Relaxed structures: HfSi

Films of HfSi with (010) faces were cut to different thicknesses. Each has the bulk's composition, and bare surfaces. The in-plane lattice was held at the bulk's, and all atoms relaxed.

The (010) surface of HfSi (Pnma), 5.6 Å film, relaxed in PBEsol (GPAW):
12
Lattice="5.2112 0 0 0 6.8367 0 0 0 16.7598" pbc="T T F"
Si 3.174 0.275 6.39
Si 4.643 3.694 6.39
Hf 0.583 1.202 6.659
Hf 2.023 4.62 6.659
Hf 3.227 2.223 8.38
Si 0.692 3.153 8.38
Hf 4.59 5.642 8.38
Si 1.913 6.572 8.38
Hf 0.583 1.202 10.101
Hf 2.023 4.62 10.101
Si 3.174 0.275 10.37
Si 4.643 3.694 10.37
